Relaxed structures: BaZrP2O8

One point defect at a time was put into BaZrP2O8: O vacancy (site 1 of 3); O interstitial. The perfect cell has 36 atoms. Its lattice was held, and the atoms relaxed.

BaZrP2O8 (C2/m), relaxed in r2SCAN+D3(BJ)-ATM (our DFT code):
{"group": "C2/m", "cell": {"a": 8.486, "b": 5.33, "c": 7.887, "beta": 93.7}, "sites": [["Ba", "2a", 0, 0, 0], ["O", "4i", 0.1871, 0.5, 0.1005], ["O", "4i", 0.2319, 0, 0.5812], ["O", "8j", 0.0313, 0.2644, 0.308], ["P", "4i", 0.1336, 0.5, 0.2794], ["Zr", "2c", 0, 0, 0.5]]}

BaZrP2O8 (C2/m), relaxed in AM05 (SIESTA):
{"group": "C2/m", "cell": {"a": 8.525, "b": 5.314, "c": 7.889, "beta": 93.48}, "sites": [["Ba", "2a", 0, 0, 0], ["O", "4i", 0.1873, 0.5, 0.0948], ["O", "4i", 0.2295, 0, 0.5826], ["O", "8j", 0.0312, 0.2619, 0.3068], ["P", "4i", 0.1351, 0.5, 0.277], ["Zr", "2c", 0, 0, 0.5]]}

A neutral O vacancy (site 1 of 3) in BaZrP2O8 (C2/m), 36-atom cell, relaxed in HSE06 (our DFT code):
35
Lattice="-0.4127 0 7.9086 8.6576 0 0.0367 4.3288 7.9796 0.0183" pbc="T T T"
Ba 0.137 0 0.135
O 6.081 0 0.835
O 1.514 2.415 0.783
O 5.842 5.565 0.801
P 5.523 0 2.231
P 5.447 5.334 2.239
P 9.776 2.645 2.257
O 8.934 3.922 2.414
O 4.605 4.058 2.396
O 4.645 1.253 2.451
O 8.973 6.727 2.469
O 8.962 1.415 2.749
O 4.633 6.564 2.73
O 2.32 2.763 3.15
O 6.649 5.216 3.168
O 6.608 0 3.333
Zr 4.164 2.647 3.951
Zr 8.492 5.333 3.969
Zr 8.433 0 4.141
O 6.032 2.595 4.751
O 10.361 5.385 4.77
O 3.452 1.246 5.251
O 7.78 6.734 5.269
O 8.058 3.895 5.428
O 3.73 4.084 5.41
P 2.483 0 5.517
O 8.023 1.399 5.627
O 3.694 6.581 5.609
P 7.158 2.689 5.787
P 2.83 5.291 5.769
O 2.286 0 7.052
O 6.651 2.831 7.195
O 10.979 5.148 7.214
Ba 3.75 2.559 7.857
Ba 8.079 5.42 7.876

A neutral O vacancy (site 1 of 3) in BaZrP2O8 (C2/m), 36-atom cell, relaxed in PBEsol (our DFT code):
35
Lattice="-0.4324 0 7.8321 8.5779 0 0.0109 4.2889 7.9902 0.0055" pbc="T T T"
Ba 0.065 0 0.061
O 1.599 2.546 0.733
O 5.888 5.444 0.738
O 5.874 0 0.766
P 5.388 0 2.204
P 9.674 2.685 2.167
P 5.385 5.305 2.162
O 8.779 3.94 2.347
O 4.49 4.05 2.342
O 4.517 1.263 2.452
O 8.851 1.4 2.535
O 4.562 6.59 2.53
O 8.806 6.728 2.457
O 2.211 2.771 3.212
O 6.5 5.219 3.218
O 6.528 0 3.259
Zr 4.085 2.68 3.941
Zr 8.374 5.31 3.947
Zr -0.184 0 3.967
O 5.979 2.601 4.681
O 10.268 5.389 4.687
O 3.443 1.25 5.246
O 7.732 6.74 5.251
O 3.746 6.591 5.449
P 2.445 0 5.466
O 8.035 1.4 5.454
O 7.967 3.916 5.466
O 3.678 4.074 5.461
P 7.111 2.64 5.73
P 2.822 5.35 5.725
O 2.19 0 7.005
O 6.605 2.597 7.156
O 10.894 5.394 7.161
Ba 3.793 2.472 7.792
Ba 8.082 5.518 7.798

A neutral O vacancy (site 1 of 3) in BaZrP2O8 (C2/m), 36-atom cell, relaxed in r2SCAN (our DFT code):
35
Lattice="-0.4565 0 7.8984 8.5639 0 -0.0161 4.282 8.0005 -0.0081" pbc="T T T"
Ba 0.055 0 0.06
O 5.878 0 0.796
O 1.563 2.576 0.771
O 5.845 5.425 0.763
P 5.373 0 2.22
P 9.629 2.686 2.176
P 5.347 5.315 2.184
O 8.738 3.932 2.367
O 4.456 4.068 2.375
O 8.783 6.744 2.449
O 4.501 1.256 2.457
O 8.81 1.404 2.526
O 4.528 6.596 2.534
O 2.177 2.757 3.241
O 6.459 5.244 3.233
O 6.492 0 3.285
Zr 8.348 5.33 3.949
Zr -0.188 0 4.005
Zr 4.066 2.67 3.957
O 5.973 2.608 4.684
O 10.255 5.393 4.676
O 3.434 1.246 5.284
O 7.716 6.755 5.276
P 2.445 0 5.504
O 8.008 1.408 5.467
O 7.955 3.913 5.459
O 3.674 4.087 5.467
O 3.726 6.592 5.475
P 7.097 2.651 5.727
P 2.815 5.35 5.736
O 2.172 0 7.029
O 6.593 2.631 7.148
O 10.875 5.369 7.14
Ba 3.766 2.529 7.849
Ba 8.048 5.471 7.841

A neutral O vacancy (site 1 of 3) in BaZrP2O8 (C2/m), 36-atom cell, relaxed in r2SCAN+D3(BJ)-ATM (our DFT code):
35
Lattice="-0.4734 0 7.8728 8.4858 0 -0.0388 4.2429 7.9943 -0.0194" pbc="T T T"
Ba 0.059 0 0.061
O 5.788 5.421 0.749
O 5.834 0 0.79
O 1.545 2.573 0.768
P 9.512 2.682 2.142
P 5.304 0 2.204
P 5.269 5.312 2.161
O 8.618 3.928 2.32
O 4.375 4.066 2.339
O 4.426 1.255 2.424
O 8.669 6.739 2.405
O 8.689 1.401 2.481
O 4.446 6.593 2.5
O 6.358 5.241 3.234
O 6.396 0 3.294
O 2.115 2.753 3.253
Zr 4.02 2.672 3.927
Zr 8.263 5.323 3.908
Zr -0.191 0 3.997
O 5.935 2.607 4.622
O 10.178 5.387 4.603
O 7.656 6.75 5.241
O 3.413 1.245 5.261
O 7.952 1.409 5.44
O 7.901 3.911 5.428
O 3.658 4.083 5.448
P 2.426 0 5.481
O 3.709 6.586 5.459
P 7.039 2.651 5.686
P 2.796 5.344 5.706
O 2.154 0 7.006
O 6.514 2.633 7.099
O 10.757 5.361 7.079
Ba 3.716 2.525 7.807
Ba 7.959 5.469 7.787

A neutral O vacancy (site 1 of 3) in BaZrP2O8 (C2/m), 36-atom cell, relaxed in AM05 (SIESTA):
35
Lattice="-0.4592 0 7.8755 8.5246 0 -0.0213 4.2623 7.9716 -0.0106" pbc="T T T"
Ba 0.104 0 0.108
O 5.874 0 0.743
O 1.544 2.481 0.738
O 5.806 5.491 0.727
P 5.336 0 2.176
P 9.578 2.672 2.154
P 5.316 5.299 2.164
O 8.681 3.941 2.292
O 4.418 4.03 2.303
O 4.447 1.267 2.403
O 8.709 6.704 2.393
O 8.74 1.398 2.567
O 4.478 6.573 2.578
O 2.173 2.787 3.234
O 6.435 5.185 3.223
O 6.436 0 3.29
Zr 4.062 2.666 3.925
Zr 8.324 5.305 3.914
Zr -0.226 0 4.032
O 10.222 5.39 4.639
O 5.96 2.581 4.65
O 3.42 1.257 5.244
O 7.682 6.715 5.234
O 7.976 3.899 5.426
O 3.713 4.072 5.437
P 2.407 0 5.486
O 7.983 1.378 5.53
O 3.72 6.593 5.54
P 7.07 2.655 5.732
P 2.807 5.316 5.743
O 2.201 0 7.051
O 6.539 2.713 7.163
O 10.801 5.259 7.153
Ba 3.717 2.518 7.797
Ba 7.979 5.453 7.786

A neutral O interstitial in BaZrP2O8 (C2/m), 36-atom cell, relaxed in HSE06 (our DFT code):
37
Lattice="-0.4127 0 7.9086 8.6576 0 0.0367 4.3288 7.9796 0.0183" pbc="T T T"
Ba 8.638 0.045 0.071
O 1.416 2.555 0.704
O 6.026 5.536 0.795
O 10.338 7.589 0.867
P 9.731 2.67 2.203
P 5.483 5.375 2.185
P 9.801 7.946 2.222
O 4.736 1.322 2.271
O 4.622 4.095 2.316
O 8.968 3.989 2.458
O 4.569 6.586 2.525
O 8.843 1.481 2.63
O 8.751 6.859 2.573
O 2.321 2.661 3.061
O 6.56 5.296 3.272
O 10.871 7.965 3.317
Zr 4.196 2.677 3.798
Zr 8.469 5.388 3.94
Zr 4.112 7.958 3.989
O 6.079 2.68 4.635
O 10.376 5.368 4.625
O 5.997 7.974 4.707
O 3.741 1.241 5.217
O 3.74 4.085 5.26
O 8.141 3.914 5.369
O 8.009 1.406 5.547
O 3.672 6.582 5.505
O 7.996 6.721 5.489
P 2.858 0.049 5.649
P 7.237 2.714 5.599
P 2.836 5.285 5.629
O 2.455 0.207 7.092
O 6.785 3.023 7.081
O 10.992 5.112 7.076
O 6.211 1.817 7.663
Ba 3.705 2.661 7.79
Ba 8.333 5.441 7.94

A neutral O interstitial in BaZrP2O8 (C2/m), 36-atom cell, relaxed in PBEsol (our DFT code):
37
Lattice="-0.4324 0 7.8321 8.5779 0 0.0109 4.2889 7.9902 0.0055" pbc="T T T"
Ba 8.583 0.058 0.062
O 1.41 2.539 0.669
O 5.979 5.574 0.753
O 10.251 7.598 0.8
P 9.61 2.669 2.143
P 5.401 5.385 2.137
O 4.64 1.33 2.201
O 4.539 4.09 2.231
P 9.675 7.958 2.151
O 8.828 3.995 2.377
O 4.461 6.591 2.478
O 8.609 6.86 2.475
O 8.707 1.474 2.562
O 2.258 2.673 3.073
O 6.45 5.297 3.266
O 10.713 7.976 3.291
Zr 4.156 2.69 3.742
Zr 8.38 5.397 3.869
Zr 12.625 7.97 3.958
O 6.056 2.67 4.529
O 10.306 5.364 4.493
O 5.955 7.972 4.606
O 3.724 1.262 5.178
O 3.76 4.104 5.213
O 8.082 3.949 5.344
O 7.97 6.738 5.423
O 7.984 1.417 5.507
P 7.186 2.722 5.543
O 3.636 6.611 5.487
P 2.842 0.05 5.593
P 2.813 5.29 5.574
O 2.416 0.195 7.041
O 6.683 3.031 7.024
O 10.847 5.087 6.986
O 6.131 1.777 7.588
Ba 3.657 2.657 7.68
Ba 8.229 5.46 7.833

A neutral O interstitial in BaZrP2O8 (C2/m), 36-atom cell, relaxed in r2SCAN (our DFT code):
37
Lattice="-0.4565 0 7.8984 8.5639 0 -0.0161 4.282 8.0005 -0.0081" pbc="T T T"
Ba 0.016 0.019 0.034
O 1.41 2.573 0.707
O 5.931 5.532 0.773
O 10.215 7.627 0.813
P 9.576 2.677 2.143
O 4.614 1.328 2.225
P 5.364 5.381 2.159
P 9.639 7.972 2.158
O 4.494 4.104 2.276
O 8.794 3.993 2.382
O 8.675 1.48 2.534
O 4.446 6.598 2.479
O 8.581 6.876 2.479
O 2.216 2.666 3.116
O 6.414 5.304 3.276
O 10.671 7.987 3.295
Zr 4.125 2.683 3.778
Zr 8.354 5.406 3.875
Zr 12.6 7.988 3.936
O 6.043 2.677 4.545
O 10.291 5.374 4.493
O 5.955 7.994 4.601
O 3.712 1.255 5.229
O 8.068 3.939 5.342
O 3.731 4.105 5.257
O 7.942 6.75 5.434
O 7.96 1.423 5.51
P 7.171 2.725 5.549
O 3.647 6.607 5.481
P 2.826 0.046 5.618
P 2.809 5.307 5.593
O 6.671 3.034 7.021
O 10.833 5.148 6.978
O 2.377 0.173 7.054
O 6.119 1.788 7.615
Ba 3.639 2.686 7.747
Ba 8.188 5.451 7.87

A neutral O interstitial in BaZrP2O8 (C2/m), 36-atom cell, relaxed in r2SCAN+D3(BJ)-ATM (our DFT code):
37
Lattice="-0.4734 0 7.8728 8.4858 0 -0.0388 4.2429 7.9943 -0.0194" pbc="T T T"
Ba 0.029 0.009 0.035
O 1.402 2.573 0.709
O 5.864 5.518 0.76
O 10.119 7.625 0.79
P 9.464 2.674 2.114
P 5.285 5.374 2.141
P 9.523 7.966 2.126
O 4.539 1.329 2.197
O 4.409 4.101 2.25
O 8.677 3.989 2.341
O 8.459 6.871 2.43
O 8.556 1.477 2.488
O 4.37 6.594 2.451
O 2.158 2.661 3.137
O 6.319 5.293 3.271
O 10.531 7.979 3.283
Zr 4.078 2.681 3.758
Zr 8.268 5.404 3.836
Zr 12.47 7.986 3.888
O 10.214 5.365 4.419
O 6.007 2.67 4.489
O 5.914 7.986 4.537
O 3.687 1.26 5.221
O 3.718 4.105 5.243
O 8.01 3.943 5.315
O 7.89 6.75 5.398
O 7.911 1.426 5.482
P 7.117 2.725 5.511
O 3.626 6.605 5.46
P 2.803 0.045 5.588
P 2.788 5.305 5.562
O 10.716 5.15 6.917
O 2.332 0.16 7.018
O 6.594 3.033 6.975
O 6.052 1.785 7.572
Ba 3.586 2.692 7.708
Ba 8.088 5.446 7.82

A neutral O interstitial in BaZrP2O8 (C2/m), 36-atom cell, relaxed in AM05 (SIESTA):
37
Lattice="-0.4592 0 7.8755 8.5246 0 -0.0213 4.2623 7.9716 -0.0106" pbc="T T T"
Ba 8.534 0.029 0.013
Ba 8.612 5.406 -0.022
O 1.405 2.584 0.676
O 5.917 5.515 0.734
O 10.163 7.576 0.771
P 9.523 2.672 2.126
P 5.333 5.36 2.133
P 9.582 7.938 2.132
O 4.579 1.343 2.2
O 4.44 4.075 2.243
O 8.725 3.997 2.373
O 4.391 6.586 2.446
O 8.487 6.848 2.448
O 8.597 1.466 2.499
O 2.201 2.65 3.13
O 6.369 5.282 3.287
O 10.609 7.944 3.296
Zr 4.109 2.677 3.767
Zr 8.308 5.399 3.867
Zr 12.541 7.958 3.909
O 6.037 2.662 4.49
O 10.246 5.355 4.463
O 5.939 7.962 4.546
O 3.728 1.263 5.228
O 3.755 4.086 5.255
O 8.058 3.949 5.359
O 7.926 6.714 5.449
O 7.967 1.407 5.501
P 7.151 2.713 5.532
O 3.654 6.605 5.484
P 2.811 0.052 5.611
P 2.804 5.291 5.591
O 6.625 3.014 7.025
O 10.786 5.123 6.989
O 2.33 0.195 7.056
O 6.069 1.749 7.569
Ba 3.617 2.674 7.716
